Tetragonal Ca5Mg from first principles

The starting structure is a calculated one from the Alexandria database (agm003203553).

The geometry is from r2SCAN (our DFT code, 500 eV cutoff) under symmetry constraints. Values from PBEsol (our DFT code) follow a separate relaxation.

Computing times, on virtual CPUs of a shared Intel Xeon server
Method | k-points | One run
r2SCAN (our DFT code) | 10×10×3 | 69 s on 1 CPU
PBEsol (our DFT code) | 10×10×3 | 44 s on 1 CPU
MS1 (VASP) | 10×10×3 | not given
HSE06 (our DFT code) | 8×8×3 | 1.8 min on 4 CPUs
One run is the wall time to compute the 6-atom cell from scratch, at fixed geometry with those k-points, plus any analysis of its bands, orbitals and charges, which differs between methods.

The plasma energy is the unscreened one, from the bands' slopes on the Fermi surface, which was sampled on a fine grid of its own, and not on the k-mesh. It is not the plasmon's energy, which is shifted by transitions between bands. Among metals that have been measured, Drude fits to optical data mostly come within 10% of such values for simple and noble metals. They are up to about 40% lower for transition metals and their compounds, and lower still for strongly correlated ones. The mean over directions is a root mean square. The resistivity is only the part that phonons cause in a perfect, ordered crystal, by the Boltzmann equation with harmonic phonons and no thermal expansion. In tests, half of 74 compounds measured 1.1 to 2 times r2SCAN's value, or 1.2 to 2.1 times PBEsol's, in part from their defects. A quarter measured more, carbides often several times as much, and a few about a third less than was computed. The mean over directions is the inverse of the mean conductivity, and is near a polycrystal's value.

Formation energy (eV/atom): r2SCAN gives −0.023, PBEsol gives −0.022
Volume per atom (Å³): r2SCAN gives 39.35, PBEsol gives 37.36
Resistivity from phonons at 300 K (mean over directions), in μΩ cm: r2SCAN gives 12.2, PBEsol gives 16.2
Drude plasma energy (mean over directions), in eV: r2SCAN gives 3.97, PBEsol gives 3.69

It has no band gap in r2SCAN. It has none in HSE06 either.

At 0 K, r2SCAN finds no imaginary vibration in a supercell of 108 atoms.

data_Ca5Mg
_symmetry_space_group_name_H-M 'P4/mmm'
_symmetry_Int_Tables_number 123
_cell_length_a 4.013
_cell_length_b 4.013
_cell_length_c 14.659
_cell_angle_alpha 90
_cell_angle_beta 90
_cell_angle_gamma 90
loop_
_atom_site_label
_atom_site_fract_x
_atom_site_fract_y
_atom_site_fract_z
Mg1 0.5 0.5 0.5
Ca1 0 0 0
Ca2 0 0 0.3683
Ca3 0.5 0.5 0.1845